Relaxed structures: Sb

In pure Sb, every Sb atom was replaced by As or Bi. Each began in the structure of Sb, and the atoms and the lattice relaxed within its symmetry.

Sb (Pm-3m), unstable to distortion according to a learned potential, relaxed in RPBE (Quantum ESPRESSO):
{"group": "Pm-3m", "cell": {"a": 3.126}, "sites": [["Sb", "1a", 0, 0, 0]]}

Sb (Pm-3m), unstable to distortion according to a learned potential, relaxed in BLYP (SIESTA):
{"group": "Pm-3m", "cell": {"a": 3.207}, "sites": [["Sb", "1a", 0, 0, 0]]}

As (Pm-3m), unstable to distortion according to a learned potential, relaxed in RPBE (Quantum ESPRESSO):
{"group": "Pm-3m", "cell": {"a": 2.751}, "sites": [["As", "1a", 0, 0, 0]]}

As (Pm-3m), unstable to distortion according to a learned potential, relaxed in BLYP (SIESTA):
{"group": "Pm-3m", "cell": {"a": 2.839}, "sites": [["As", "1a", 0, 0, 0]]}

Bi (Pm-3m), unstable to distortion according to a learned potential, relaxed in RPBE (Quantum ESPRESSO):
{"group": "Pm-3m", "cell": {"a": 3.299}, "sites": [["Bi", "1a", 0, 0, 0]]}

Bi (Pm-3m), unstable to distortion according to a learned potential, relaxed in BLYP (SIESTA):
{"group": "Pm-3m", "cell": {"a": 3.362}, "sites": [["Bi", "1a", 0, 0, 0]]}
